Relaxed structures: SiC

Hydrostatic pressure was applied to SiC. The atoms and the lattice relaxed at each pressure.

SiC (R3m), at 4 GPa, relaxed in PBE (VASP):
{"group": "R3m", "cell": {"a": 3.077, "c": 60.358}, "sites": [["C", "3a", 0, 0, 0.0313], ["C", "3a", 0, 0, 0.1563], ["C", "3a", 0, 0, 0.2812], ["C", "3a", 0, 0, 0.4478], ["C", "3a", 0, 0, 0.5312], ["C", "3a", 0, 0, 0.6561], ["C", "3a", 0, 0, 0.7395], ["C", "3a", 0, 0, 0.9062], ["Si", "3a", 0, 0, 0.1249], ["Si", "3a", 0, 0, 0.2499], ["Si", "3a", 0, 0, 0.4166], ["Si", "3a", 0, 0, 0.5], ["Si", "3a", 0, 0, 0.6249], ["Si", "3a", 0, 0, 0.7083], ["Si", "3a", 0, 0, 0.8749], ["Si", "3a", 0, 0, 0.9999]]}

SiC (R3m), at 8 GPa, relaxed in PBE (VASP):
{"group": "R3m", "cell": {"a": 3.059, "c": 60.016}, "sites": [["C", "3a", 0, 0, 0.0313], ["C", "3a", 0, 0, 0.1563], ["C", "3a", 0, 0, 0.2812], ["C", "3a", 0, 0, 0.4478], ["C", "3a", 0, 0, 0.5312], ["C", "3a", 0, 0, 0.6561], ["C", "3a", 0, 0, 0.7395], ["C", "3a", 0, 0, 0.9062], ["Si", "3a", 0, 0, 0.1249], ["Si", "3a", 0, 0, 0.2499], ["Si", "3a", 0, 0, 0.4166], ["Si", "3a", 0, 0, 0.5], ["Si", "3a", 0, 0, 0.6249], ["Si", "3a", 0, 0, 0.7083], ["Si", "3a", 0, 0, 0.8749], ["Si", "3a", 0, 0, 0.9999]]}

SiC (R3m), at 16 GPa, relaxed in PBE (VASP):
{"group": "R3m", "cell": {"a": 3.028, "c": 59.395}, "sites": [["C", "3a", 0, 0, 0.0313], ["C", "3a", 0, 0, 0.1563], ["C", "3a", 0, 0, 0.2812], ["C", "3a", 0, 0, 0.4478], ["C", "3a", 0, 0, 0.5312], ["C", "3a", 0, 0, 0.6561], ["C", "3a", 0, 0, 0.7395], ["C", "3a", 0, 0, 0.9062], ["Si", "3a", 0, 0, 0.125], ["Si", "3a", 0, 0, 0.2499], ["Si", "3a", 0, 0, 0.4166], ["Si", "3a", 0, 0, 0.5], ["Si", "3a", 0, 0, 0.6249], ["Si", "3a", 0, 0, 0.7083], ["Si", "3a", 0, 0, 0.8749], ["Si", "3a", 0, 0, 0.9999]]}
